Relaxed structures: MgInAlO4

Films of MgInAlO4 with (11-20) faces were cut to different thicknesses. Each has the bulk's composition, and bare surfaces. Indices refer to the conventional cell of the ordered crystal (R3m). The in-plane lattice was held at the bulk's, and all atoms relaxed.

The (11-20) surface of MgInAlO4 (R3m), 5.0 Å film, relaxed in PBE:
21
Lattice="8.6824 0 0 -1.2664 5.6021 0 0 0 16.316" pbc="T T F"
O 2.934 3.706 6.414
O 6.442 4.271 6.373
O 0.73 1.425 6.498
Mg 2.732 1.753 6.553
O 4.918 1.983 6.621
In 7.865 2.781 6.573
Al 4.709 3.759 6.681
In 8.661 0.077 8.158
O 3.272 0.706 8.158
Al 5.191 1.069 8.158
O 7.071 1.533 8.158
O 0.077 4.035 8.158
Mg 2.105 4.377 8.158
O 4.489 4.867 8.158
Al 4.709 3.759 9.635
O 4.918 1.983 9.695
In 7.865 2.781 9.743
O 0.73 1.425 9.818
Mg 2.732 1.753 9.763
O 2.934 3.706 9.902
O 6.442 4.271 9.943

The (11-20) surface of MgInAlO4 (R3m), 6.6 Å film, relaxed in PBE:
28
Lattice="8.6824 0 0 -1.2664 5.6021 0 0 0 17.9739" pbc="T T F"
O 2.955 3.712 6.346
O 6.421 4.301 6.386
O 0.743 1.426 6.497
Mg 2.739 1.772 6.608
O 4.953 2.023 6.665
In 7.83 2.76 6.658
Al 4.7 3.79 6.716
In 8.641 0.025 8
Mg 2.085 4.383 8.034
O 0.102 4.013 8.113
O 3.339 0.73 8.218
Al 5.228 1.096 8.165
O 7.099 1.523 8.237
O 4.391 4.862 8.209
O 6.466 4.324 9.737
O 5.024 2.06 9.765
O 2.706 3.531 9.756
Al 4.595 3.897 9.809
O 0.735 1.212 9.861
Mg 2.718 1.582 9.94
In 8.008 2.826 9.974
Al 5.333 0.989 11.258
O 4.32 4.824 11.309
In 7.197 5.561 11.316
Mg 2.106 4.573 11.366
O 0.11 4.227 11.477
O 3.588 0.911 11.628
O 7.054 1.5 11.588

The (11-20) surface of MgInAlO4 (R3m), 8.3 Å film, relaxed in PBE:
35
Lattice="8.6824 0 0 -1.2664 5.6021 0 0 0 19.6319" pbc="T T F"
O 2.96 3.725 6.368
O 6.427 4.318 6.404
O 0.733 1.419 6.492
Mg 2.733 1.779 6.564
In 7.831 2.76 6.606
O 4.964 2.044 6.665
Al 4.705 3.804 6.73
In 8.625 0.016 8.063
O 3.346 0.731 8.149
O 0.117 3.995 8.094
Mg 2.103 4.383 8.071
Al 5.217 1.118 8.179
O 7.074 1.545 8.198
O 4.405 4.88 8.234
O 0.731 1.157 9.816
Mg 2.687 1.563 9.816
O 4.969 2.049 9.816
In 7.992 2.797 9.816
O 2.759 3.551 9.816
Al 4.64 3.932 9.816
O 6.494 4.357 9.816
O 7.074 1.545 11.433
O 4.405 4.88 11.398
O 3.346 0.731 11.482
Al 5.217 1.118 11.453
O 0.117 3.995 11.538
In 8.625 0.016 11.569
Mg 2.103 4.383 11.561
Al 4.705 3.804 12.901
O 4.964 2.044 12.967
In 7.831 2.76 13.026
O 0.733 1.419 13.14
Mg 2.733 1.779 13.068
O 6.427 4.318 13.228
O 2.96 3.725 13.264
